Relaxed structures: TaSn3S8

One point defect at a time was put into TaSn3S8: S vacancy (site 2 of 4); S vacancy (site 4 of 4); Cu interstitial. The perfect cell has 24 atoms. Its lattice was held, and the atoms relaxed.

TaSn3S8 (P2/m), relaxed in r2SCAN+D3(BJ):
{"group": "P2/m", "cell": {"a": 6.397, "b": 3.604, "c": 11.721, "beta": 90.27}, "sites": [["S", "2m", 0.3112, 0, 0.6208], ["S", "2m", 0.3341, 0, 0.1252], ["S", "2n", 0.1554, 0.5, 0.3801], ["S", "2n", 0.1659, 0.5, 0.8751], ["Sn", "1a", 0, 0, 0], ["Sn", "1e", 0.5, 0.5, 0], ["Sn", "1h", 0.5, 0.5, 0.5], ["Ta", "1c", 0, 0, 0.5]]}

TaSn3S8 (P2/m), relaxed in rVV10:
{"group": "P2/m", "cell": {"a": 6.547, "b": 3.679, "c": 11.544, "beta": 90.15}, "sites": [["S", "2m", 0.3046, 0, 0.6248], ["S", "2m", 0.334, 0, 0.1297], ["S", "2n", 0.1513, 0.5, 0.377], ["S", "2n", 0.1664, 0.5, 0.8709], ["Sn", "1a", 0, 0, 0], ["Sn", "1e", 0.5, 0.5, 0], ["Sn", "1h", 0.5, 0.5, 0.5], ["Ta", "1c", 0, 0, 0.5]]}

A neutral S vacancy (site 2 of 4) in TaSn3S8 (P2/m), 24-atom cell, relaxed in r2SCAN+D3(BJ):
23
Lattice="0 -7.2075 0 6.3968 -3.6038 -0.0146 -0.0294 3.6038 11.7206" pbc="T T T"
Sn 3.296 -9.009 0.06
Sn 0.093 -7.208 0.053
Sn 3.293 -5.406 0.076
Sn 0.093 -3.603 0.053
S 5.446 -9.009 1.509
S 2.219 -7.214 1.54
S 5.431 -5.406 1.518
S 2.219 -3.598 1.54
S 4.468 -7.206 4.444
S 4.468 -3.605 4.444
S 0.875 -1.802 4.55
Sn 2.473 -5.406 4.795
Sn 3.176 -1.802 5.802
Ta 6.184 -6.904 6.113
Ta 6.184 -3.908 6.113
S 1.974 -3.793 6.971
S 1.974 0.19 6.971
S 5.41 -1.802 7.151
S 5.332 -5.406 7.652
S 4.312 -3.595 10.315
S 1.153 -1.802 10.316
S 4.312 -0.009 10.315
S 1.134 1.802 10.314

A neutral S vacancy (site 2 of 4) in TaSn3S8 (P2/m), 24-atom cell, relaxed in rVV10:
23
Lattice="0 -7.3581 0 6.5472 -3.679 -0.0073 -0.0171 3.679 11.5436" pbc="T T T"
Sn 3.375 -9.198 0.087
Sn 0.088 -7.358 0.055
Sn 3.364 -5.519 0.098
Sn 0.088 -3.679 0.055
S 5.595 -9.198 1.55
S 2.26 -7.361 1.602
S 5.558 -5.519 1.562
S 2.26 -3.676 1.602
S 4.711 -7.429 4.31
S 4.711 -3.608 4.31
Sn 2.732 -5.519 4.473
S 0.8 -1.84 4.523
Sn 3.21 -1.84 5.719
Ta 6.303 -7.094 6.086
Ta 6.303 -3.943 6.086
S 1.955 -3.957 6.809
S 1.955 0.278 6.809
S 5.506 -1.84 7.163
S 5.442 -5.519 7.597
S 4.408 -3.666 10.13
S 1.21 -1.84 10.121
S 4.408 -0.014 10.13
S 1.177 1.84 10.124

A neutral S vacancy (site 4 of 4) in TaSn3S8 (P2/m), 24-atom cell, relaxed in r2SCAN+D3(BJ):
23
Lattice="0 -7.2075 0 6.3968 -3.6038 -0.0146 -0.0294 3.6038 11.7206" pbc="T T T"
Sn 3.491 -9.009 0.217
S 5.618 -9.009 1.39
S 2.134 -7.284 1.428
S 2.134 -3.528 1.428
S 5.154 -5.406 1.517
S 4.364 -7.236 4.469
S 0.972 -5.406 4.452
S 4.364 -3.576 4.469
S 1.007 -1.802 4.482
Ta 6.358 -7.194 5.821
Ta 6.358 -3.617 5.821
Sn 3.156 -5.406 5.872
Sn 3.183 -1.802 5.984
S 5.372 -5.406 7.249
S 1.936 -3.632 7.307
S 5.414 -1.802 7.293
S 1.936 0.028 7.307
S 4.129 -3.655 10.225
S 1.032 -1.802 10.194
S 4.129 0.051 10.225
Sn -0.004 0.188 11.575
Sn -0.004 3.416 11.575
Sn 3.106 -1.802 11.686

A neutral S vacancy (site 4 of 4) in TaSn3S8 (P2/m), 24-atom cell, relaxed in rVV10:
23
Lattice="0 -7.3581 0 6.5472 -3.679 -0.0073 -0.0171 3.679 11.5436" pbc="T T T"
Sn 3.547 -9.198 0.221
S 5.721 -9.198 1.426
S 2.201 -7.419 1.469
S 5.299 -5.519 1.528
S 2.201 -3.618 1.469
S 0.982 -5.519 4.334
S 4.506 -7.406 4.363
S 4.506 -3.631 4.363
S 1.037 -1.84 4.38
Ta 6.506 -7.337 5.687
Ta 6.506 -3.7 5.687
Sn 3.236 -5.519 5.808
Sn 3.266 -1.84 6.009
S 5.545 -5.519 7.16
S 5.607 -1.84 7.228
S 1.927 -3.731 7.255
S 1.927 0.052 7.255
S 4.22 -3.744 10.011
S 1.086 -1.84 9.966
S 4.22 0.065 10.011
Sn 0.005 0.133 11.398
Sn 0.005 3.546 11.398
Sn 3.211 -1.84 11.503

A neutral Cu interstitial in TaSn3S8 (P2/m), 24-atom cell, relaxed in r2SCAN+D3(BJ):
25
Lattice="0 -7.2075 0 6.3968 -3.6038 -0.0146 -0.0294 3.6038 11.7206" pbc="T T T"
Sn 3.279 -9.009 0.02
Sn 3.32 -5.406 0.065
Sn 0.065 -3.579 0.063
Sn 0.065 -0.025 0.063
S 5.415 -9.009 1.479
S 2.213 -7.204 1.499
S 5.421 -5.406 1.536
S 2.213 -3.607 1.499
S 4.592 -7.235 4.367
S 4.592 -3.576 4.367
S 0.958 -5.406 4.499
S 1.052 -1.802 4.546
Sn 3.28 -5.406 5.506
Sn 3.357 -1.802 5.747
Ta 0.099 -3.581 6.013
Ta 0.099 -0.023 6.013
S 5.301 -5.406 7.269
S 2.109 -3.639 7.287
S 5.457 -1.802 7.319
S 2.109 0.035 7.287
Cu 0.997 -1.802 8.114
S 4.315 -3.594 10.281
S 1.119 -1.802 10.322
S 4.315 -0.01 10.281
S 1.109 1.802 10.291

A neutral Cu interstitial in TaSn3S8 (P2/m), 24-atom cell, relaxed in rVV10:
25
Lattice="0 -7.3581 0 6.5472 -3.679 -0.0073 -0.0171 3.679 11.5436" pbc="T T T"
Sn 3.365 -9.198 0.037
Sn 3.416 -5.519 0.117
Sn 0.073 -3.651 0.1
Sn 0.073 -0.028 0.1
S 5.543 -9.198 1.533
S 2.277 -7.362 1.562
S 5.564 -5.519 1.606
S 2.277 -3.675 1.562
S 4.739 -7.392 4.223
S 4.739 -3.646 4.223
S 0.947 -5.519 4.368
S 1.04 -1.84 4.425
Sn 3.363 -5.519 5.319
Sn 3.439 -1.84 5.615
Ta 0.104 -3.657 5.91
Ta 0.104 -0.022 5.91
S 5.43 -5.519 7.171
S 2.12 -3.742 7.198
S 5.609 -1.84 7.229
S 2.12 0.063 7.198
Cu 1.024 -1.84 7.982
S 4.434 -3.661 10.106
S 4.434 -0.018 10.106
S 1.152 1.84 10.114
S 1.175 -1.84 10.193
